Relaxed structures: Au5Sn

One point defect at a time was put into Au5Sn: Sn vacancy; Sn-on-Au antisite (next to 9 Au and 3 Sn). The perfect cell has 24 atoms. Its lattice was held, and the atoms relaxed.

A neutral Sn vacancy in Au5Sn (R32), 24-atom cell, relaxed in PBE (VASP):
{"group": "R32", "cell": {"a": 10.327, "c": 14.743}, "sites": [["Au", "6c", 0, 0, 0.3282], ["Au", "9e", 0, 0.1653, 0.5], ["Au", "9e", 0, 0.662, 0.5], ["Au", "18f", 0.0048, 0.1665, 0.8375], ["Au", "18f", 0.0106, 0.5057, 0.6708], ["Sn", "9d", 0, 0.4987, 0]]}

A neutral Sn-on-Au antisite (next to 9 Au and 3 Sn) in Au5Sn (R32), 24-atom cell, relaxed in PBE (VASP):
{"group": "R3", "cell": {"a": 10.327, "c": 14.743}, "sites": [["Au", "3a", 0, 0, 0.3307], ["Au", "9b", 0.004, 0.1733, 0.8356], ["Au", "9b", 0.0054, 0.5029, 0.3308], ["Au", "9b", 0.0058, 0.5039, 0.6711], ["Au", "9b", 0.0063, 0.6698, 0.499], ["Au", "9b", 0.1681, 0.0057, 0.5007], ["Au", "9b", 0.1698, 0.0087, 0.1649], ["Sn", "3a", 0, 0, 0.6747], ["Sn", "3a", 0, 0, 0.9986], ["Sn", "9b", 0.0184, 0.5086, 0.9966]]}
